Relaxed structures: LaBiI6

One point defect at a time was put into a sheet of LaBiI6: Bi vacancy; La-on-Bi antisite. The perfect cell has 32 atoms. Its lattice was held, and the atoms relaxed.

A sheet of LaBiI6, relaxed in PBE (VASP):
32
Lattice="15.9864 0 0 -7.9932 13.8446 0 0 0 16.6368" pbc="T T F"
I 5.149 0.05 6.503
I 13.142 0.05 6.503
I 1.465 2.438 6.503
I 9.458 2.438 6.503
I 5.376 4.434 6.503
I 13.369 4.434 6.503
I 1.153 6.972 6.503
I 9.146 6.972 6.503
I -2.532 9.36 6.503
I 5.462 9.36 6.503
I 1.379 11.357 6.503
I 9.372 11.357 6.503
Bi 3.997 2.307 8.318
Bi 11.99 2.307 8.318
La 0 4.615 8.318
La 7.993 4.615 8.318
Bi 0 9.23 8.318
Bi 7.993 9.23 8.318
La -3.997 11.537 8.318
La 3.997 11.537 8.318
I 2.844 0.05 10.134
I 10.837 0.05 10.134
I 6.528 2.438 10.134
I 14.521 2.438 10.134
I 2.618 4.434 10.134
I 10.611 4.434 10.134
I -1.153 6.972 10.134
I 6.841 6.972 10.134
I 2.532 9.36 10.134
I 10.525 9.36 10.134
I -1.379 11.357 10.134
I 6.614 11.357 10.134

A neutral Bi vacancy in a sheet of LaBiI6, 32-atom cell, spin-polarized, relaxed in PBE (VASP):
31
Lattice="15.9864 0 0 -7.9932 13.8446 0 0 0 16.6368" pbc="T T F"
I 13.226 4.379 6.392
I 9.169 7.123 6.392
I -2.412 9.265 6.392
I 13.178 0.02 6.497
I 9.472 2.42 6.519
I 1.161 6.993 6.519
I 5.418 9.344 6.497
I 1.387 11.403 6.497
I 9.35 11.354 6.519
I 4.822 0.024 6.885
I 1.606 2.735 6.885
I 5.562 4.164 6.885
Bi 11.99 2.236 8.318
La -0.28 4.776 8.318
La 8.273 4.776 8.318
Bi 0.062 9.265 8.318
Bi 7.931 9.265 8.318
La -3.997 11.214 8.318
La 3.997 11.537 8.318
I 3.171 0.024 9.752
I 6.387 2.735 9.752
I 2.431 4.164 9.752
I 10.801 0.02 10.14
I 14.507 2.42 10.118
I 6.832 6.993 10.118
I 2.576 9.344 10.14
I -1.356 11.354 10.118
I 6.606 11.403 10.14
I 10.753 4.379 10.245
I -1.176 7.123 10.245
I 10.406 9.265 10.245

A neutral La-on-Bi antisite in a sheet of LaBiI6, 32-atom cell, relaxed in PBE (VASP):
32
Lattice="15.9864 0 0 -7.9932 13.8446 0 0 0 16.6368" pbc="T T F"
I 1.433 2.556 6.446
I 5.493 4.403 6.446
I -2.93 13.808 6.446
I 13.144 0.043 6.497
I 9.448 2.412 6.524
I 13.318 4.447 6.497
I 1.18 6.976 6.524
I 9.182 7.01 6.497
I -2.517 9.31 6.497
I 5.455 9.362 6.497
I 1.384 11.362 6.497
I 9.355 11.379 6.524
La 3.997 2.307 8.318
Bi 11.99 2.292 8.318
La -0.063 4.651 8.318
La 8.056 4.651 8.318
Bi 0.014 9.238 8.318
Bi 7.98 9.238 8.318
La -3.997 11.465 8.318
La 3.997 11.537 8.318
I 10.835 0.043 10.14
I 14.532 2.412 10.113
I 10.662 4.447 10.139
I -1.189 7.01 10.139
I 6.813 6.976 10.113
I 10.51 9.31 10.139
I 2.538 9.362 10.14
I -1.362 11.379 10.113
I 6.61 11.362 10.14
I 6.56 2.556 10.191
I 2.5 4.403 10.191
I -5.063 13.808 10.191
